Relaxed structures: SrCu2O2

Biaxial strain was applied to SrCu2O2 in the (100) plane. Positive strain is tensile. The atoms and the rest of the lattice relaxed, so that the only stress is the imposed one.

SrCu2O2 (I41/amd), -2% biaxial strain in the (100) plane, relaxed in HSE06 (VASP):
{"group": "Imma", "cell": {"a": 5.391, "b": 5.622, "c": 9.637}, "sites": [["Cu", "4a", 0, 0, 0], ["Cu", "4d", 0.25, 0.25, 0.75], ["O", "4e", 0, 0.25, 0.1234], ["O", "4e", 0, 0.25, 0.6221], ["Sr", "4e", 0, 0.25, 0.3747]]}

SrCu2O2 (I41/amd), -2% biaxial strain in the (100) plane, relaxed in PBEsol (VASP):
{"group": "Imma", "cell": {"a": 5.311, "b": 5.542, "c": 9.584}, "sites": [["Cu", "4a", 0, 0, 0], ["Cu", "4d", 0.25, 0.25, 0.75], ["O", "4e", 0, 0.25, 0.1242], ["O", "4e", 0, 0.25, 0.6209], ["Sr", "4e", 0, 0.25, 0.3744]]}

SrCu2O2 (I41/amd), -2% biaxial strain in the (100) plane, relaxed in r2SCAN (VASP):
{"group": "Imma", "cell": {"a": 5.347, "b": 5.582, "c": 9.646}, "sites": [["Cu", "4a", 0, 0, 0], ["Cu", "4d", 0.25, 0.25, 0.75], ["O", "4e", 0, 0.25, 0.1236], ["O", "4e", 0, 0.25, 0.6216], ["Sr", "4e", 0, 0.25, 0.3745]]}

SrCu2O2 (I41/amd), -1% biaxial strain in the (100) plane, relaxed in HSE06 (VASP):
{"group": "Imma", "cell": {"a": 5.446, "b": 5.557, "c": 9.736}, "sites": [["Cu", "4a", 0, 0, 0], ["Cu", "4d", 0.25, 0.25, 0.75], ["O", "4e", 0, 0.25, 0.1245], ["O", "4e", 0, 0.25, 0.6234], ["Sr", "4e", 0, 0.25, 0.3749]]}

SrCu2O2 (I41/amd), -1% biaxial strain in the (100) plane, relaxed in PBEsol (VASP):
{"group": "Imma", "cell": {"a": 5.365, "b": 5.478, "c": 9.681}, "sites": [["Cu", "4a", 0, 0, 0], ["Cu", "4d", 0.25, 0.25, 0.75], ["O", "4e", 0, 0.25, 0.1253], ["O", "4e", 0, 0.25, 0.6223], ["Sr", "4e", 0, 0.25, 0.3748]]}

SrCu2O2 (I41/amd), -1% biaxial strain in the (100) plane, relaxed in r2SCAN (VASP):
{"group": "Imma", "cell": {"a": 5.402, "b": 5.517, "c": 9.744}, "sites": [["Cu", "4a", 0, 0, 0], ["Cu", "4d", 0.25, 0.25, 0.75], ["O", "4e", 0, 0.25, 0.1247], ["O", "4e", 0, 0.25, 0.623], ["Sr", "4e", 0, 0.25, 0.3748]]}

SrCu2O2 (I41/amd), +1% biaxial strain in the (100) plane, relaxed in HSE06 (VASP):
{"group": "Imma", "cell": {"a": 5.445, "b": 5.556, "c": 9.932}, "sites": [["Cu", "4a", 0, 0, 0], ["Cu", "4d", 0.25, 0.25, 0.75], ["O", "4e", 0, 0.25, 0.1237], ["O", "4e", 0, 0.25, 0.6242], ["Sr", "4e", 0, 0.25, 0.3751]]}

SrCu2O2 (I41/amd), +1% biaxial strain in the (100) plane, relaxed in PBEsol (VASP):
{"group": "Imma", "cell": {"a": 5.366, "b": 5.473, "c": 9.877}, "sites": [["Cu", "4a", 0, 0, 0], ["Cu", "4d", 0.25, 0.25, 0.75], ["O", "4e", 0, 0.25, 0.1247], ["O", "4e", 0, 0.25, 0.6232], ["Sr", "4e", 0, 0.25, 0.375]]}

SrCu2O2 (I41/amd), +1% biaxial strain in the (100) plane, relaxed in r2SCAN (VASP):
{"group": "Imma", "cell": {"a": 5.404, "b": 5.511, "c": 9.941}, "sites": [["Cu", "4a", 0, 0, 0], ["Cu", "4d", 0.25, 0.25, 0.75], ["O", "4e", 0, 0.25, 0.124], ["O", "4e", 0, 0.25, 0.6239], ["Sr", "4e", 0, 0.25, 0.375]]}

SrCu2O2 (I41/amd), +2% biaxial strain in the (100) plane, relaxed in HSE06 (VASP):
{"group": "Imma", "cell": {"a": 5.39, "b": 5.611, "c": 10.031}, "sites": [["Cu", "4a", 0, 0, 0], ["Cu", "4d", 0.25, 0.25, 0.75], ["O", "4e", 0, 0.25, 0.1222], ["O", "4e", 0, 0.25, 0.6237], ["Sr", "4e", 0, 0.25, 0.3754]]}

SrCu2O2 (I41/amd), +2% biaxial strain in the (100) plane, relaxed in PBEsol (VASP):
{"group": "Imma", "cell": {"a": 5.318, "b": 5.527, "c": 9.975}, "sites": [["Cu", "4a", 0, 0, 0], ["Cu", "4d", 0.25, 0.25, 0.75], ["O", "4e", 0, 0.25, 0.123], ["O", "4e", 0, 0.25, 0.6228], ["Sr", "4e", 0, 0.25, 0.3752]]}

SrCu2O2 (I41/amd), +2% biaxial strain in the (100) plane, relaxed in r2SCAN (VASP):
{"group": "Imma", "cell": {"a": 5.354, "b": 5.565, "c": 10.04}, "sites": [["Cu", "4a", 0, 0, 0], ["Cu", "4d", 0.25, 0.25, 0.75], ["O", "4e", 0, 0.25, 0.1224], ["O", "4e", 0, 0.25, 0.6234], ["Sr", "4e", 0, 0.25, 0.3752]]}

SrCu2O2 (I41/amd), +2% biaxial strain in the (100) plane, other dimensions held, relaxed in HSE06 (VASP):
{"group": "Imma", "cell": {"a": 5.501, "b": 5.611, "c": 10.031}, "sites": [["Cu", "4a", 0, 0, 0], ["Cu", "4d", 0.25, 0.25, 0.75], ["O", "4e", 0, 0.25, 0.1221], ["O", "4e", 0, 0.25, 0.6258], ["Sr", "4e", 0, 0.25, 0.3753]]}

SrCu2O2 (I41/amd), +2% biaxial strain in the (100) plane, other dimensions held, relaxed in PBEsol (VASP):
{"group": "Imma", "cell": {"a": 5.419, "b": 5.527, "c": 9.975}, "sites": [["Cu", "4a", 0, 0, 0], ["Cu", "4d", 0.25, 0.25, 0.75], ["O", "4e", 0, 0.25, 0.123], ["O", "4e", 0, 0.25, 0.6248], ["Sr", "4e", 0, 0.25, 0.3751]]}

SrCu2O2 (I41/amd), +2% biaxial strain in the (100) plane, other dimensions held, relaxed in r2SCAN (VASP):
{"group": "Imma", "cell": {"a": 5.456, "b": 5.565, "c": 10.04}, "sites": [["Cu", "4a", 0, 0, 0], ["Cu", "4d", 0.25, 0.25, 0.75], ["O", "4e", 0, 0.25, 0.1224], ["O", "4e", 0, 0.25, 0.6255], ["Sr", "4e", 0, 0.25, 0.3751]]}
